CdCo2O3 (P3m1)

This crystal was built from CdZn2O3 (P3m1; itself made from ZnO by substitution) by replacing Zn by Co.

The geometry is from PBE (VASP, 520 eV cutoff) under symmetry constraints. Values from the machine-learned potential PET-OMat-S follow a separate relaxation.

Computing times, on virtual CPUs of a shared server
Method | k-points | One run
PBE (VASP) | 13×13×4 | 3.2 min on 2 CPUs
PET-OMat-S | n/a | under 1 s on 1 CPU
One run is the wall time to compute the 6-atom cell from scratch, at fixed geometry with those k-points, plus any analysis of its bands, orbitals and charges, which differs between methods.

The density of states is a broadened average over interpolated bands, and can be 20% or more from the value at the Fermi level itself. The orbitals' densities at the program's own Fermi level add up to more than the PBE density of states. Two such values in three are over 10% too low, and some by half. PBE often misses the gap of magnetic compounds like this one. Bulk CdCo2O3 was computed with parallel spins. At its relaxed geometry under PBE, the lower of two antiparallel starts ends about 70 meV per magnetic atom lower, so the moment, gap and stability given are not the ground state's.

data_CdCo2O3
_symmetry_space_group_name_H-M 'P3m1'
_symmetry_Int_Tables_number 156
_cell_length_a 3.316
_cell_length_b 3.316
_cell_length_c 8.286
_cell_angle_alpha 90
_cell_angle_beta 90
_cell_angle_gamma 120
loop_
_atom_site_label
_atom_site_fract_x
_atom_site_fract_y
_atom_site_fract_z
O1 0.6667 0.3333 0.05
O2 0.3333 0.6667 0.4538
O3 0 0 0.7497
Co1 0 0 0.9865
Co2 0.3333 0.6667 0.6857
Cd1 0.6667 0.3333 0.3244

At 0 K, PET-OMat-S finds no imaginary vibration in a supercell of 24 atoms.

Property | PBE | PET-OMat-S
Formation energy (eV/atom) | −0.727 | n/a
Spin moment per atom (μB) | 0.99 | n/a
Volume per atom (Å³) | 13.15 | 13.72
Bulk modulus (GPa) | n/a | 112
Density of states at E_F (states/eV per atom) | 0.63 | n/a

It has no band gap in PBE, and the states at the Fermi level are mainly Co d. In Quantum ESPRESSO, PBE gives a density of states at E_F of 0.71 states/eV per atom.